IrNi11 (P-62m)

IrNi11 was derived from IrCo11 (P-62m; itself made from Co by substitution) by replacing Co by Ni.

We optimised the atoms and lattice with plane-wave r2SCAN in VASP, keeping the symmetry. For comparison we relaxed it with PBEsol (Quantum ESPRESSO), the machine-learned potential SevenNet-l3i5 and BEEF-vdW (VASP).

Computing times, on virtual CPUs of a shared AMD EPYC server
Method | k-points | One run
r2SCAN (VASP) | 8×8×4 | not given
PBEsol (Quantum ESPRESSO) | 8×8×4 | 4 min on 16 CPUs
BEEF-vdW (VASP) | 8×8×4 | not given
SevenNet-l3i5 | n/a | 1 s on 1 CPU
PBEsol+DMFT (w2dynamics) | 12×12×6 | not given
One run is the wall time to compute the 12-atom cell from scratch, at fixed geometry with those k-points, plus any analysis of its bands, orbitals and charges, which differs between methods. DMFT's k-points and times are for primitive cells, which can have fewer atoms, and one run covers its bands and all the iterations of its loop.

BEEF-vdW is a GGA with nonlocal correlation for dispersion forces, fitted with surface chemistry in mind. The density of states is a broadened average over interpolated bands, and can be 20% or more from the value at the Fermi level itself. The spins were started parallel, and another order may lie lower.

data_IrNi11
_symmetry_space_group_name_H-M 'P-62m'
_symmetry_Int_Tables_number 189
_cell_length_a 4.307
_cell_length_b 4.307
_cell_length_c 8.173
_cell_angle_alpha 90
_cell_angle_beta 90
_cell_angle_gamma 120
loop_
_atom_site_label
_atom_site_fract_x
_atom_site_fract_y
_atom_site_fract_z
Ni1 0 0.3365 0.2536
Ni2 0 0 0.5
Ni3 0.3333 0.6667 0.5
Ni4 0.3333 0.6667 0
Ir1 0 0 0

Formation energy (eV/atom): r2SCAN gives 0.034, PBEsol gives 0.028, SevenNet-l3i5 gives 0.000, BEEF-vdW gives 0.024
Spin moment per atom (μB): r2SCAN gives 0.71, PBEsol gives 0.67, BEEF-vdW gives 0.67
Volume per atom (Å³): r2SCAN gives 10.94, PBEsol gives 10.79, SevenNet-l3i5 gives 11.17, BEEF-vdW gives 11.47
Bulk modulus (GPa): SevenNet-l3i5 gives 237
Density of states within 0.4 eV of E_F (states/eV per atom): r2SCAN gives 1.35, PBEsol gives 1.54, BEEF-vdW gives 1.61

It has no band gap in r2SCAN, and the states at the Fermi level are mainly Ni d. Dynamical mean-field theory (PBEsol+DMFT in w2dynamics; U = 8.5 eV and J = 0.93 eV on Ni d) describes the paramagnet at 600 K. Such results depend on U and J. The paramagnet is a Fermi liquid. It has a mass enhancement of 2.1 and no large unscreened d moment.

At 0 K, SevenNet-l3i5 finds no imaginary vibration in a supercell of 48 atoms. In r2SCAN it is unstable against its elements.